Relaxed structures: TiGeSi

Hydrostatic pressure was applied to TiGeSi. The atoms and the lattice relaxed at each pressure.

TiGeSi (P2), relaxed in r2SCAN+rVV10 (VASP):
{"group": "P2", "cell": {"a": 4.897, "b": 8.414, "c": 4.966, "beta": 119.45}, "sites": [["Ge", "1a", 0, 0.1695, 0], ["Ge", "1b", 0, 0.9106, 0.5], ["Ge", "1c", 0.5, 0.6637, 0], ["Ge", "1d", 0.5, 0.0856, 0.5], ["Si", "1a", 0, 0.8327, 0], ["Si", "1b", 0, 0.5796, 0.5], ["Si", "1c", 0.5, 0.3394, 0], ["Si", "1d", 0.5, 0.4163, 0.5], ["Ti", "1a", 0, 0.5002, 0], ["Ti", "1b", 0, 0.2548, 0.5], ["Ti", "1c", 0.5, 0.9999, 0], ["Ti", "1d", 0.5, 0.7478, 0.5]]}

TiGeSi (P2), at 4 GPa, relaxed in PBE (VASP):
{"group": "P2", "cell": {"a": 4.877, "b": 8.363, "c": 4.962, "beta": 119.4}, "sites": [["Ge", "1a", 0, 0.1694, 0], ["Ge", "1b", 0, 0.9108, 0.5], ["Ge", "1c", 0.5, 0.6641, 0], ["Ge", "1d", 0.5, 0.0853, 0.5], ["Si", "1a", 0, 0.8327, 0], ["Si", "1b", 0, 0.5794, 0.5], ["Si", "1c", 0.5, 0.3386, 0], ["Si", "1d", 0.5, 0.4167, 0.5], ["Ti", "1a", 0, 0.5004, 0], ["Ti", "1b", 0, 0.2549, 0.5], ["Ti", "1c", 0.5, 0.0001, 0], ["Ti", "1d", 0.5, 0.7476, 0.5]]}

TiGeSi (P2), at 8 GPa, relaxed in PBE (VASP):
{"group": "P2", "cell": {"a": 4.832, "b": 8.274, "c": 4.927, "beta": 119.33}, "sites": [["Ge", "1a", 0, 0.1691, 0], ["Ge", "1b", 0, 0.9106, 0.5], ["Ge", "1c", 0.5, 0.6641, 0], ["Ge", "1d", 0.5, 0.0856, 0.5], ["Si", "1a", 0, 0.833, 0], ["Si", "1b", 0, 0.5795, 0.5], ["Si", "1c", 0.5, 0.3386, 0], ["Si", "1d", 0.5, 0.4167, 0.5], ["Ti", "1a", 0, 0.5005, 0], ["Ti", "1b", 0, 0.2545, 0.5], ["Ti", "1c", 0.5, 0.0002, 0], ["Ti", "1d", 0.5, 0.7478, 0.5]]}

TiGeSi (P2), at 12 GPa, relaxed in PBE (VASP):
{"group": "P2", "cell": {"a": 4.791, "b": 8.196, "c": 4.894, "beta": 119.28}, "sites": [["Ge", "1a", 0, 0.1689, 0], ["Ge", "1b", 0, 0.9105, 0.5], ["Ge", "1c", 0.5, 0.664, 0], ["Ge", "1d", 0.5, 0.0858, 0.5], ["Si", "1a", 0, 0.8332, 0], ["Si", "1b", 0, 0.5795, 0.5], ["Si", "1c", 0.5, 0.3385, 0], ["Si", "1d", 0.5, 0.4167, 0.5], ["Ti", "1a", 0, 0.5005, 0], ["Ti", "1b", 0, 0.2542, 0.5], ["Ti", "1c", 0.5, 0.0002, 0], ["Ti", "1d", 0.5, 0.7479, 0.5]]}

TiGeSi (P2), at 12 GPa, relaxed in r2SCAN+rVV10 (VASP):
{"group": "P2", "cell": {"a": 4.768, "b": 8.165, "c": 4.869, "beta": 119.27}, "sites": [["Ge", "1a", 0, 0.1687, 0], ["Ge", "1b", 0, 0.9101, 0.5], ["Ge", "1c", 0.5, 0.6639, 0], ["Ge", "1d", 0.5, 0.0862, 0.5], ["Si", "1a", 0, 0.8335, 0], ["Si", "1b", 0, 0.5795, 0.5], ["Si", "1c", 0.5, 0.3391, 0], ["Si", "1d", 0.5, 0.4165, 0.5], ["Ti", "1a", 0, 0.5004, 0], ["Ti", "1b", 0, 0.2538, 0.5], ["Ti", "1c", 0.5, 0.0002, 0], ["Ti", "1d", 0.5, 0.7481, 0.5]]}
